Trigonal GdCo8Zn3 from first principles

The starting structure is that of Mg3PrNi8 (R3m), with Pr replaced by Gd, Mg replaced by Zn, and Ni replaced by Co.

Method
VASP relaxed the atoms and the lattice in PBE+U, with PBE PAW potentials (Co, Zn, Gd), a 520 eV cutoff, Gaussian smearing of 0.1 eV, U = 6 eV on Gd f and 6×6×6 k-points along the computed cell's own vectors. The spins are collinear and spin–orbit coupling is left out, so no moment has an orbital part. An atom's moment is the part within a sphere round it, so the atoms' moments needn't add up to the cell's. In a test, such moments on V to Ni lay typically 0.2 to 0.4 μB from measured ordered moments. In a test, a search of spin orders like the one below ended with antiparallel spins for three in four known antiferromagnets, and with parallel ones for seven in eight ferromagnets.

Computing times, on virtual CPUs of a shared server
Method | k-points | Work | Runs | Total CPU time
PBE+U (VASP) | 6×6×6 | 1 cell of 12 atoms, relaxed | 5 | 9.6 h
A total includes any relaxation, mostly from another method's geometry, and further runs for band edges, spin states, other properties or references, whose cells and meshes can differ.

The PBE+U formation energy is against the pure elements, each relaxed by the same method, and has no fitted corrections. In a test on known compounds, such values lay typically 0.05 eV per atom from measured enthalpies, and over 0.18 in one case of ten. It doesn't show whether the crystal is stable against other compounds.

Structure
The crystal is trigonal, R3m (No. 160, hexagonal axes), with a = 4.805 Å, c = 24.130 Å. These and the sites are of the conventional cell, and the computed one has 12 atoms.

Element | Site | Position | Spin moment in PBE+U (μB)
Co | 9b | 0.1691, 0.3381, 0.2653 | 1.57
Co | 9b | 0.3408, 0.1704, 0.1070 | 1.54
Co | 3a | 0, 0, 0.1857 | 1.49
Co | 3a | 0, 0, 0.6869 | 1.43
Zn | 3a | 0, 0, 0.5016 | −0.05
Zn | 3a | 0, 0, 0.8712 | −0.05
Zn | 3a | 0, 0, 0.3880 | −0.03
Gd | 3a | 0, 0, 0.9999 | −7.04

Results
Net spin moment of the 12-atom cell: PBE+U gives 4.37 μB
Formation energy: PBE+U gives 0.018 eV/atom
Volume: PBE+U gives 13.40 Å³ per atom

In PBE+U the state given has antiparallel spins that don't cancel, and no gap or one of under 0.1 eV. Its spins started with sizes of 2.5 μB on Co and 7 μB on Gd. The crystal was first relaxed from a start with the spin of Gd opposed to those of the 3d metals, and two other patterns of signs were then tried at that geometry. The first state is the one given. The nearest other had parallel spins, with a net moment of 18.46 μB for this cell, and lay 22 meV per atom of Co or Gd above it. An order that wasn't tried may lie lower. The relaxation kept the symmetry of the atoms and their starting spins. Any distortions of under 0.02 Å were then averaged out.